Magnetic moments of Ag2NiCrF7 (Imma)

The starting structure is Materials Project mp-1213740.

VASP relaxed the atoms and the lattice in PBE+U, with PBE PAW potentials (F, Cr_pv, Ni_pv, Ag), a 520 eV cutoff, Gaussian smearing of 0.05 eV, U = 3.7 eV on Cr d, U = 6.2 eV on Ni d and 4×4×4 k-points along the computed cell's own vectors. r2SCAN was run once at that geometry, with no U, from the same starting spins. Its potential for Cr has the 3p shell in the core. The spins are collinear and spin–orbit coupling is left out, so no moment has an orbital part. An atom's moment is the part within a sphere round it, so the atoms' moments needn't add up to the cell's. In a test, such moments on V to Ni lay typically 0.2 to 0.4 μB from measured ordered moments. In a test, a search of spin orders like the one below ended with antiparallel spins for three in four known antiferromagnets, and with parallel ones for seven in eight ferromagnets.

Computing times, on virtual CPUs of a shared Intel Xeon server
Method | k-points | Work | Runs | Total CPU time
PBE+U (VASP) | 4×4×4 | 1 cell of 22 atoms, relaxed | 4 | 4.1 h
r2SCAN (VASP) | 4×4×4 | 1 cell of 22 atoms, fixed geometry | 1 | 2.9 h
A total includes any relaxation, mostly from another method's geometry, and further runs for band edges, spin states, other properties or references, whose cells and meshes can differ.

The PBE+U formation energy is against the pure elements, each relaxed by the same method but with no U on Cr or Ni. It includes the fitted corrections of Wang et al. (2021) that the Materials Project uses: −0.462 eV for each F, −1.999 eV for each Cr and −2.541 eV for each Ni. In a test on known compounds, such values lay typically 0.05 eV per atom from measured enthalpies, and over 0.18 in one case of ten. It doesn't show whether the crystal is stable against other compounds.

Net spin moment of the 22-atom cell: PBE+U gives 10.00 μB, r2SCAN gives 10.00 μB
Formation energy: PBE+U gives −2.205 eV/atom
Volume: PBE+U gives 13.77 Å³ per atom

In PBE+U the state given has parallel spins, and a gap at the computed k-points. Its spins started with sizes of 4 μB on Cr and 3 μB on Ni. The crystal was first relaxed from a start with parallel spins, and two other patterns of signs were then tried at that geometry. The first state is the one given. The nearest other had antiparallel spins that don't cancel, with a net moment of 6.00 μB for this cell, and lay 2 meV per atom of Cr or Ni above it. So small a difference leaves the true order open. The relaxation kept the symmetry of the atoms and their starting spins. Any distortions of under 0.02 Å were then averaged out.

The crystal is orthorhombic, Imma (No. 74), with a = 7.476 Å, b = 10.496 Å, c = 7.720 Å. These and the sites are of the conventional cell, and the computed one has 22 atoms.

Element | Site | Position | Spin moment in PBE+U (μB) | Spin moment in r2SCAN (μB)
F | 8h | 0, 0.0952, 0.2736 | 0.02 | 0.04
F | 16j | 0.1987, 0.1204, 0.5785 | 0.02 | 0.04
F | 4e | 0, 3/4, 0.1678 | 0.00 | 0.01
Cr | 4d | 1/4, 1/4, 3/4 | 2.93 | 2.90
Ni | 4b | 0, 0, 1/2 | 1.84 | 1.76
Ag | 4a | 0, 0, 0 | 0.00 | 0.00
Ag | 4c | 1/4, 1/4, 1/4 | 0.00 | 0.00

The measured lattice constant a is 7.305 Å (quoted by Cai and Nino, 2009), while PBE+U gives 7.476 Å. The measured lattice constant c is 7.673 Å (quoted by Cai and Nino, 2009), while PBE+U gives 7.720 Å. The measured lattice constant b is 10.285 Å (quoted by Cai and Nino, 2009), while PBE+U gives 10.496 Å.